Relaxed structures: Pb2MnSe2Te

Superlattices of Pb2MnSe2Te and Pb2FeSe2Te were built with (0001) interfaces. Each has n planes of Mn and then n of Fe, and n was varied. Indices refer to the conventional cell of the ordered crystal (P3m1). Each stands free: its atoms and lattice relaxed, so the two kinds of layer share one in-plane lattice. The two pure crystals are given unstrained, in the same structure.

Pb4MnFeSe4Te2 (P3m1), 2 + 2 superlattice, spin-polarized, relaxed in PBEsol (VASP):
{"group": "P3m1", "cell": {"a": 4.154, "c": 41.761}, "sites": [["Fe", "1a", 0, 0, 0.1637], ["Fe", "1a", 0, 0, 0.4102], ["Mn", "1a", 0, 0, 0.6609], ["Mn", "1a", 0, 0, 0.9142], ["Pb", "1b", "1/3", "2/3", 0.0029], ["Pb", "1b", "1/3", "2/3", 0.2498], ["Pb", "1b", "1/3", "2/3", 0.4962], ["Pb", "1b", "1/3", "2/3", 0.7496], ["Pb", "1c", "2/3", "1/3", 0.0904], ["Pb", "1c", "2/3", "1/3", 0.3372], ["Pb", "1c", "2/3", "1/3", 0.5837], ["Pb", "1c", "2/3", "1/3", 0.837], ["Se", "1a", 0, 0, 0.0466], ["Se", "1a", 0, 0, 0.2936], ["Se", "1a", 0, 0, 0.5407], ["Se", "1a", 0, 0, 0.7938], ["Se", "1b", "1/3", "2/3", 0.1358], ["Se", "1b", "1/3", "2/3", 0.3829], ["Se", "1b", "1/3", "2/3", 0.6305], ["Se", "1b", "1/3", "2/3", 0.8834], ["Te", "1c", "2/3", "1/3", 0.1992], ["Te", "1c", "2/3", "1/3", 0.4461], ["Te", "1c", "2/3", "1/3", 0.6993], ["Te", "1c", "2/3", "1/3", 0.9522]]}
